Relaxed structures: SiO2

A uniaxial stress strained SiO2 along [1-100]. Positive strain is tensile. The atoms and the rest of the lattice relaxed, so that the only stress is the imposed one.

SiO2 (P6222), +1.5% uniaxial strain along [1-100], relaxed in PBEsol (GPAW):
{"group": "C222", "cell": {"a": 5.097, "b": 8.978, "c": 5.543}, "sites": [["O", "4g", 0, 0.2073, 0], ["O", "8l", 0.1887, 0.3956, 0.666], ["Si", "2c", 0, 0.5, 0.5], ["Si", "4k", 0.25, 0.25, 0.8317]]}

SiO2 (P6222), +3% uniaxial strain along [1-100], relaxed in PBEsol (GPAW):
{"group": "C222", "cell": {"a": 5.089, "b": 9.11, "c": 5.497}, "sites": [["O", "4g", 0, 0.2077, 0], ["O", "8l", 0.1882, 0.3949, 0.6654], ["Si", "2c", 0, 0.5, 0.5], ["Si", "4k", 0.25, 0.25, 0.83]]}

SiO2 (P6222), +4.5% uniaxial strain along [1-100], relaxed in PBEsol (GPAW):
{"group": "C222", "cell": {"a": 5.081, "b": 9.243, "c": 5.449}, "sites": [["O", "4g", 0, 0.2081, 0], ["O", "8l", 0.1878, 0.3943, 0.6647], ["Si", "2c", 0, 0.5, 0.5], ["Si", "4k", 0.25, 0.25, 0.8283]]}

SiO2 (P6222), +4.5% uniaxial strain along [1-100], other dimensions held, relaxed in PBEsol (GPAW):
{"group": "C222", "cell": {"a": 5.107, "b": 9.243, "c": 5.588}, "sites": [["O", "4g", 0, 0.2102, 0], ["O", "8l", 0.1841, 0.3934, 0.6653], ["Si", "2c", 0, 0.5, 0.5], ["Si", "4k", 0.25, 0.25, 0.8293]]}
